Relaxed structures: La7RuPt4

In La7RuPt4, one Pt atom in 12 (site 4 of 4) was replaced by Co, Ni or Au. All runs used one cell of 36 atoms, in which the atoms and the lattice relaxed.

La7RuPt4 (Cm), relaxed in r2SCAN:
{"group": "Cm", "cell": {"a": 13.885, "b": 4.14, "c": 12.629, "beta": 105.79}, "sites": [["La", "2a", 0.0018, 0, 0.9994], ["La", "2a", 0.0718, 0, 0.3065], ["La", "2a", 0.1887, 0.5, 0.5775], ["La", "2a", 0.2317, 0, 0.8674], ["La", "2a", 0.2655, 0.5, 0.1364], ["La", "2a", 0.3833, 0, 0.4093], ["La", "2a", 0.4771, 0, 0.725], ["Pt", "2a", 0.0332, 0, 0.5405], ["Pt", "2a", 0.2277, 0.5, 0.359], ["Pt", "2a", 0.3493, 0.5, 0.7851], ["Pt", "2a", 0.4259, 0, 0.1746], ["Ru", "2a", 0.1257, 0.5, 0.9386]]}

La7RuPt4 (Cm), relaxed in PBEsol:
{"group": "Cm", "cell": {"a": 13.685, "b": 4.085, "c": 12.401, "beta": 105.35}, "sites": [["La", "2a", 0.0717, 0, 0.307], ["La", "2a", 0.192, 0.5, 0.5787], ["La", "2a", 0.2311, 0, 0.8667], ["La", "2a", 0.2634, 0.5, 0.136], ["La", "2a", 0.3842, 0, 0.4093], ["La", "2a", 0.4779, 0, 0.7227], ["La", "2a", 0.4999, 0.5, 0.0017], ["Pt", "2a", 0.0339, 0, 0.5412], ["Pt", "2a", 0.2281, 0.5, 0.3592], ["Pt", "2a", 0.3504, 0.5, 0.7863], ["Pt", "2a", 0.4255, 0, 0.1735], ["Ru", "2a", 0.1235, 0.5, 0.937]]}

Co substituting for Pt (site 4 of 4) in La7RuPt4 (Cm), 1 in 12, relaxed in r2SCAN:
36
Lattice="6.9076 -6.2207 -0.0476 -6.9076 -6.2207 0.0476 3.4265 0 -12.0577" pbc="T T T"
La -3.361 -6.221 -11.871
Ru 1.447 -6.221 -11.321
Ru 1.507 -10.373 -11.237
Ru 1.507 -2.068 -11.237
La -0.219 -8.329 -10.392
La 6.706 -6.221 -10.444
La -0.219 -4.113 -10.392
Pt 4.764 -8.273 -9.474
Pt 4.764 -4.169 -9.474
Co -1.892 -6.221 -9.323
La 2.877 -10.416 -8.721
La 2.762 -6.221 -8.749
La 2.877 -2.026 -8.721
La -0.858 -6.221 -7.214
La 6.29 -8.277 -6.986
La 6.29 -4.165 -6.986
Pt 1.357 -8.281 -6.59
Pt 1.357 -4.161 -6.59
Pt 8.319 -6.221 -6.536
La 3.008 -6.221 -4.981
La 2.976 -10.328 -4.928
La 2.976 -2.113 -4.928
Pt -1.989 -6.221 -4.404
Pt 4.991 -8.289 -4.336
Pt 4.991 -4.152 -4.336
La 0.026 -8.237 -3.775
La 0.026 -4.205 -3.775
La 6.962 -6.221 -3.669
Pt 1.61 -10.338 -2.09
Pt 1.615 -6.221 -2.149
Pt 1.61 -2.103 -2.09
La 3.705 -8.285 -1.643
La -3.195 -6.221 -1.638
La 3.705 -4.156 -1.643
La -0.043 -8.288 -0.014
La -0.043 -4.154 -0.014

Co substituting for Pt (site 4 of 4) in La7RuPt4 (Cm), 1 in 12, relaxed in PBEsol:
36
Lattice="6.8042 -6.1308 -0.0149 -6.8042 -6.1308 0.0149 3.3195 0 -11.8721" pbc="T T T"
La -3.377 -6.131 -11.744
Ru 1.421 -6.131 -11.159
Ru 1.429 -10.188 -11.062
Ru 1.429 -2.074 -11.062
La 6.569 -6.131 -10.282
La -0.299 -8.16 -10.236
La -0.299 -4.102 -10.236
Pt 4.646 -8.147 -9.335
Co -2.001 -6.131 -9.301
Pt 4.646 -4.115 -9.335
La 2.786 -10.27 -8.573
La 2.665 -6.131 -8.584
La 2.786 -1.992 -8.573
La -0.878 -6.131 -7.042
La 6.135 -8.158 -6.879
La 6.135 -4.104 -6.879
Pt 1.295 -8.144 -6.488
Pt 1.295 -4.118 -6.488
Pt 8.175 -6.131 -6.419
La 2.903 -10.173 -4.857
La 2.938 -6.131 -4.881
La 2.903 -2.089 -4.857
Pt 4.902 -8.169 -4.257
Pt -1.98 -6.131 -4.327
Pt 4.902 -4.093 -4.257
La 0.019 -8.123 -3.704
La 0.019 -4.138 -3.704
La 6.857 -6.131 -3.597
Pt 1.6 -6.131 -2.079
Pt 1.573 -10.188 -2.043
Pt 1.573 -2.073 -2.043
La 3.685 -8.178 -1.594
La -3.142 -6.131 -1.624
La 3.685 -4.083 -1.594
La -0.002 -8.161 -0.038
La -0.002 -4.1 -0.038

Ni substituting for Pt (site 4 of 4) in La7RuPt4 (Cm), 1 in 12, relaxed in r2SCAN:
36
Lattice="6.9194 -6.2065 -0.0224 -6.9194 -6.2065 0.0224 3.388 0 -12.1201" pbc="T T T"
La 3.354 -8.283 -12.112
La 3.354 -4.13 -12.112
La -3.505 -6.207 -12.036
Ru 1.465 -10.347 -11.324
Ru 1.403 -6.207 -11.34
Ru 1.465 -2.066 -11.324
La -0.273 -8.264 -10.471
La 6.658 -6.207 -10.513
La -0.273 -4.149 -10.471
Pt 4.746 -8.282 -9.522
Ni -2.13 -6.207 -9.525
Pt 4.746 -4.131 -9.522
La 2.808 -10.389 -8.795
La 2.766 -6.207 -8.785
La 2.808 -2.024 -8.795
La -0.716 -6.207 -7.065
La 6.269 -8.272 -7.016
La 6.269 -4.141 -7.016
Pt 1.354 -8.262 -6.58
Pt 8.303 -6.207 -6.576
Pt 1.354 -4.151 -6.58
La 2.993 -10.332 -4.98
La 2.998 -6.207 -4.974
La 2.993 -2.081 -4.98
Pt 4.983 -8.275 -4.359
Pt -1.954 -6.207 -4.376
Pt 4.983 -4.138 -4.359
La 0.037 -8.257 -3.733
La 6.962 -6.207 -3.708
La 0.037 -4.156 -3.733
Pt 1.615 -10.334 -2.121
Pt 1.618 -6.207 -2.118
Pt 1.615 -2.079 -2.121
La 3.707 -8.276 -1.655
La -3.22 -6.207 -1.652
La 3.707 -4.137 -1.655

Ni substituting for Pt (site 4 of 4) in La7RuPt4 (Cm), 1 in 12, relaxed in PBEsol:
36
Lattice="6.8178 -6.1236 0.0081 -6.8178 -6.1236 -0.0081 3.2855 0 -11.9137" pbc="T T T"
La -3.481 -6.124 -11.882
Ru 1.42 -10.203 -11.119
Ru 1.361 -6.124 -11.144
Ru 1.42 -2.045 -11.119
La -0.313 -8.146 -10.297
La 6.527 -6.124 -10.308
La -0.313 -4.102 -10.297
Pt 4.628 -8.17 -9.368
Ni -2.155 -6.124 -9.396
Pt 4.628 -4.078 -9.368
La 2.715 -10.245 -8.613
La 2.67 -6.124 -8.607
La 2.715 -2.002 -8.613
La -0.784 -6.124 -6.972
La 6.106 -8.16 -6.892
La 6.106 -4.087 -6.892
Pt 1.294 -8.149 -6.483
Pt 1.294 -4.099 -6.483
Pt 8.148 -6.124 -6.443
La 2.911 -10.189 -4.887
La 2.919 -6.124 -4.88
La 2.911 -2.058 -4.887
Pt 4.887 -8.163 -4.268
Pt -1.955 -6.124 -4.321
Pt 4.887 -4.085 -4.268
La 0.021 -8.145 -3.682
La 0.021 -4.103 -3.682
La 6.848 -6.124 -3.624
Pt 1.581 -10.195 -2.065
Pt 1.589 -6.124 -2.066
Pt 1.581 -2.052 -2.065
La 3.676 -8.167 -1.604
La -3.153 -6.124 -1.638
La 3.676 -4.08 -1.604
La 0.003 -8.169 -0.023
La 0.003 -4.078 -0.023

Au substituting for Pt (site 4 of 4) in La7RuPt4 (Cm), 1 in 12, relaxed in r2SCAN:
36
Lattice="6.9736 -6.198 -0.0055 -6.9736 -6.198 0.0055 3.3847 0 -12.2008" pbc="T T T"
La 3.354 -8.279 -12.18
La 3.354 -4.117 -12.18
Ru 1.439 -10.365 -11.437
Ru 1.407 -6.198 -11.419
Ru 1.439 -2.031 -11.437
La -0.26 -8.289 -10.636
La 6.643 -6.198 -10.56
La -0.26 -4.107 -10.636
Pt 4.746 -8.301 -9.581
Pt 4.746 -4.095 -9.581
Au -2.242 -6.198 -9.517
La 2.792 -6.198 -8.854
La 2.672 -10.277 -8.837
La 2.672 -2.119 -8.837
La 6.267 -8.276 -7.047
La -0.567 -6.198 -6.982
La 6.267 -4.12 -7.047
Pt 1.392 -8.287 -6.566
Pt 8.313 -6.198 -6.632
Pt 1.392 -4.109 -6.566
La 3.041 -10.349 -5.015
La 3.02 -6.198 -4.995
La 3.041 -2.047 -5.015
Pt 5.014 -8.263 -4.384
Pt -1.92 -6.198 -4.369
Pt 5.014 -4.133 -4.384
La 7.022 -6.198 -3.774
La 0.052 -8.29 -3.713
La 0.052 -4.106 -3.713
Pt 1.647 -10.34 -2.14
Pt 1.618 -6.198 -2.137
Pt 1.647 -2.056 -2.14
La 3.717 -8.25 -1.689
La -3.24 -6.198 -1.682
La 3.717 -4.146 -1.689
La 6.91 -6.198 -0.054

Au substituting for Pt (site 4 of 4) in La7RuPt4 (Cm), 1 in 12, relaxed in PBEsol:
36
Lattice="6.8772 -6.1144 0.0258 -6.8772 -6.1144 -0.0258 3.2834 0 -11.9851" pbc="T T T"
Ru 1.396 -10.232 -11.237
Ru 1.371 -6.114 -11.209
Ru 1.396 -1.997 -11.237
La -0.288 -8.179 -10.441
La -0.288 -4.05 -10.441
La 6.51 -6.114 -10.346
Pt 4.631 -8.193 -9.417
Au -2.263 -6.114 -9.401
Pt 4.631 -4.036 -9.417
La 2.585 -10.145 -8.654
La 2.702 -6.114 -8.667
La 2.585 -2.083 -8.654
La 6.108 -8.165 -6.916
La -0.635 -6.114 -6.892
La 6.108 -4.064 -6.916
Pt 1.332 -8.175 -6.459
Pt 8.159 -6.114 -6.491
Pt 1.332 -4.054 -6.459
La 2.957 -10.212 -4.911
La 2.934 -6.114 -4.896
La 2.957 -2.016 -4.911
Pt 4.912 -8.152 -4.29
Pt -1.922 -6.114 -4.31
Pt 4.912 -4.076 -4.29
La 0.03 -8.177 -3.66
La 6.899 -6.114 -3.687
La 0.03 -4.052 -3.66
Pt 1.613 -10.203 -2.085
Pt 1.581 -6.114 -2.08
Pt 1.613 -2.026 -2.085
La -3.168 -6.114 -1.657
La 3.687 -8.137 -1.633
La 3.687 -4.091 -1.633
La 6.857 -6.114 -0.061
La 0.007 -8.168 -0.011
La 0.007 -4.061 -0.011
